Relaxed structures: AlP

A uniaxial stress strained AlP along [110]. Positive strain is tensile. The atoms and the rest of the lattice relaxed, so that the only stress is the imposed one.

AlP (F-43m), -1.6% uniaxial strain along [110], relaxed in PBEsol (Quantum ESPRESSO):
{"group": "Imm2", "cell": {"a": 3.804, "b": 3.868, "c": 5.51}, "sites": [["Al", "2a", 0, 0, 0.0013], ["P", "2b", 0, 0.5, 0.2487]]}

AlP (F-43m), -0.8% uniaxial strain along [110], relaxed in PBEsol (Quantum ESPRESSO):
{"group": "Imm2", "cell": {"a": 3.835, "b": 3.867, "c": 5.489}, "sites": [["Al", "2a", 0, 0, 0.9994], ["P", "2b", 0, 0.5, 0.7506]]}

AlP (F-43m), +0.8% uniaxial strain along [110], relaxed in PBEsol (Quantum ESPRESSO):
{"group": "Imm2", "cell": {"a": 3.865, "b": 3.897, "c": 5.445}, "sites": [["Al", "2a", 0, 0, 0.9994], ["P", "2b", 0, 0.5, 0.7506]]}

AlP (F-43m), +1.6% uniaxial strain along [110], relaxed in PBEsol (Quantum ESPRESSO):
{"group": "Imm2", "cell": {"a": 3.865, "b": 3.928, "c": 5.423}, "sites": [["Al", "2a", 0, 0, 0.0013], ["P", "2b", 0, 0.5, 0.2487]]}

AlP (F-43m), +1.6% uniaxial strain along [110], other dimensions held, relaxed in PBEsol (Quantum ESPRESSO):
{"group": "Imm2", "cell": {"a": 3.866, "b": 3.928, "c": 5.467}, "sites": [["Al", "2a", 0, 0, 0.9988], ["P", "2b", 0, 0.5, 0.7512]]}
